Relaxed structures: La4AgZn3

In La4AgZn3, one Ag atom in 4 was replaced by Mg or Pd. All runs used one cell of 32 atoms, in which the atoms and the lattice relaxed.

La4AgZn3 (P4/mmm), relaxed in r2SCAN:
{"group": "P4/mmm", "cell": {"a": 3.786, "c": 14.951}, "sites": [["Ag", "1c", 0.5, 0.5, 0], ["La", "2g", 0, 0, 0.131], ["La", "2g", 0, 0, 0.3746], ["Zn", "1d", 0.5, 0.5, 0.5], ["Zn", "2h", 0.5, 0.5, 0.254]]}

La4AgZn3 (P4/mmm), relaxed in PBEsol:
{"group": "P4/mmm", "cell": {"a": 3.735, "c": 14.603}, "sites": [["Ag", "1c", 0.5, 0.5, 0], ["La", "2g", 0, 0, 0.1306], ["La", "2g", 0, 0, 0.3742], ["Zn", "1d", 0.5, 0.5, 0.5], ["Zn", "2h", 0.5, 0.5, 0.2543]]}

La4AgZn3 (P4/mmm), relaxed in HSE06:
{"group": "P4/mmm", "cell": {"a": 3.812, "c": 15.038}, "sites": [["Ag", "1c", 0.5, 0.5, 0], ["La", "2g", 0, 0, 0.1313], ["La", "2g", 0, 0, 0.3741], ["Zn", "1d", 0.5, 0.5, 0.5], ["Zn", "2h", 0.5, 0.5, 0.2548]]}

Mg substituting for Ag in La4AgZn3 (P4/mmm), 1 in 4, relaxed in r2SCAN:
{"group": "I4/mmm", "cell": {"a": 7.568, "c": 29.994}, "sites": [["Ag", "2a", 0, 0, 0], ["Ag", "4c", 0, 0.5, 0], ["La", "16m", 0.2389, 0.2389, 0.3121], ["La", "16m", 0.2408, 0.2408, 0.0675], ["Mg", "2b", 0, 0, 0.5], ["Zn", "4d", 0, 0.5, 0.25], ["Zn", "4e", 0, 0, 0.1363], ["Zn", "4e", 0, 0, 0.2406], ["Zn", "4e", 0, 0, 0.382], ["Zn", "8g", 0, 0.5, 0.1276]]}

Mg substituting for Ag in La4AgZn3 (P4/mmm), 1 in 4, relaxed in PBEsol:
{"group": "I4/mmm", "cell": {"a": 7.445, "c": 29.459}, "sites": [["Ag", "2a", 0, 0, 0], ["Ag", "4c", 0, 0.5, 0], ["La", "16m", 0.2383, 0.2383, 0.3122], ["La", "16m", 0.2398, 0.2398, 0.0674], ["Mg", "2b", 0, 0, 0.5], ["Zn", "4d", 0, 0.5, 0.25], ["Zn", "4e", 0, 0, 0.1367], ["Zn", "4e", 0, 0, 0.2406], ["Zn", "4e", 0, 0, 0.382], ["Zn", "8g", 0, 0.5, 0.1278]]}

Mg substituting for Ag in La4AgZn3 (P4/mmm), 1 in 4, relaxed in HSE06:
{"group": "I4/mmm", "cell": {"a": 7.613, "c": 30.325}, "sites": [["Ag", "2a", 0, 0, 0], ["Ag", "4c", 0, 0.5, 0], ["La", "16m", 0.2443, 0.2443, 0.3123], ["La", "16m", 0.2446, 0.2446, 0.0672], ["Mg", "2b", 0, 0, 0.5], ["Zn", "4d", 0, 0.5, 0.25], ["Zn", "4e", 0, 0, 0.1326], ["Zn", "4e", 0, 0, 0.2447], ["Zn", "4e", 0, 0, 0.3787], ["Zn", "8g", 0, 0.5, 0.1276]]}

Pd substituting for Ag in La4AgZn3 (P4/mmm), 1 in 4, relaxed in r2SCAN:
{"group": "I4/mmm", "cell": {"a": 7.565, "c": 29.684}, "sites": [["Ag", "2a", 0, 0, 0], ["Ag", "4c", 0, 0.5, 0], ["La", "16m", 0.2418, 0.2418, 0.4363], ["La", "16m", 0.2429, 0.2429, 0.1872], ["Pd", "2b", 0, 0, 0.5], ["Zn", "4d", 0, 0.5, 0.25], ["Zn", "4e", 0, 0, 0.1212], ["Zn", "4e", 0, 0, 0.2564], ["Zn", "4e", 0, 0, 0.3672], ["Zn", "8g", 0, 0.5, 0.1262]]}

Pd substituting for Ag in La4AgZn3 (P4/mmm), 1 in 4, relaxed in PBEsol:
{"group": "I4/mmm", "cell": {"a": 7.456, "c": 29.058}, "sites": [["Ag", "2a", 0, 0, 0], ["Ag", "4c", 0, 0.5, 0], ["La", "16m", 0.2413, 0.2413, 0.4365], ["La", "16m", 0.2423, 0.2423, 0.187], ["Pd", "2b", 0, 0, 0.5], ["Zn", "4d", 0, 0.5, 0.25], ["Zn", "4e", 0, 0, 0.1206], ["Zn", "4e", 0, 0, 0.2565], ["Zn", "4e", 0, 0, 0.3669], ["Zn", "8g", 0, 0.5, 0.1263]]}

Pd substituting for Ag in La4AgZn3 (P4/mmm), 1 in 4, relaxed in HSE06:
{"group": "I4/mmm", "cell": {"a": 7.609, "c": 29.944}, "sites": [["Ag", "2a", 0, 0, 0], ["Ag", "4c", 0, 0.5, 0], ["La", "16m", 0.2432, 0.2432, 0.4364], ["La", "16m", 0.2461, 0.2461, 0.187], ["Pd", "2b", 0, 0, 0.5], ["Zn", "4d", 0, 0.5, 0.25], ["Zn", "4e", 0, 0, 0.1235], ["Zn", "4e", 0, 0, 0.2534], ["Zn", "4e", 0, 0, 0.3693], ["Zn", "8g", 0, 0.5, 0.1264]]}
